NaLaLiInCl6 (R3)

This crystal was built from NaLaIn2I6 (R3) by replacing I by Cl, then replacing 50% of the In by Li in an ordered pattern.

Method
r2SCAN: meta-GGA DFT (our DFT code), gave the structure
HSE06: hybrid DFT (our DFT code), relaxed for itself
PBEsol: plane-wave DFT (our DFT code), relaxed for itself

Computing times, on virtual CPUs of a shared AMD EPYC server
Method | k-points | One run
r2SCAN (our DFT code) | 4×4×4 | 54 s on 1 CPU
PBEsol (our DFT code) | 4×4×4 | 34 s on 1 CPU
r2SCAN+rVV10 (our DFT code) | 4×4×4 | 31 s on 1 CPU
MS0 (VASP) | 4×4×4 | not given
r2SCAN0+SOC (our DFT code) | 3×3×3 | 6.6 min on 8 CPUs
HSE06 (our DFT code) | 3×3×3 | 1.9 min on 1 CPU
One run is the wall time to compute the 10-atom cell from scratch, at fixed geometry with those k-points, plus any analysis of its bands, orbitals and charges, which differs between methods. Semilocal runs correct the energies, forces and stresses of r2SCAN0+SOC (our DFT code) and HSE06 (our DFT code) for a coarse k-mesh, and a single run's time leaves them out.

The HSE06 k-mesh is coarse, which can put its gap about 0.05 eV off. A review of the runs doubts the band gap from r2SCAN0+SOC (our DFT code), as the step to a band edge, which was taken from another method's bands, may not hold here.

Structure
The crystal is trigonal (R3). Its primitive cell in POSCAR format:
NaLaLiInCl6
1.0
3.6136 2.0863 6.2402
-3.6136 2.0863 6.2402
0 -4.1727 6.2402
Na Li In Cl La
1 1 1 6 1
Direct
0.0065 0.0065 0.0065
0.691 0.691 0.691
0.2187 0.2187 0.2187
0.7662 0.0838 0.4247
0.0838 0.4247 0.7662
0.4247 0.7662 0.0838
0.6521 0.2943 0.8485
0.2943 0.8485 0.6521
0.8485 0.6521 0.2943
0.494 0.494 0.494

Properties
Band gap (eV): r2SCAN gives 3.46, HSE06 gives 4.57, PBEsol gives 3.02
Formation energy (eV/atom): r2SCAN gives −2.068, HSE06 gives −1.949, PBEsol gives −1.834
Volume per atom (Å³): r2SCAN gives 28.23, HSE06 gives 28.99, PBEsol gives 27.49
Mean static permittivity: r2SCAN gives 14.4, PBEsol gives 12.3
Bulk modulus (GPa): PBEsol gives 20
Harmonic-mean electron mass (m_e): HSE06 gives 1.493

In r2SCAN the gap is nearly direct; the valence edge is mainly In s and Cl p; the conduction edge is mainly La f.

Stability
At 0 K, r2SCAN finds no imaginary vibration at the zone centre, though HSE06 finds it unstable against strain.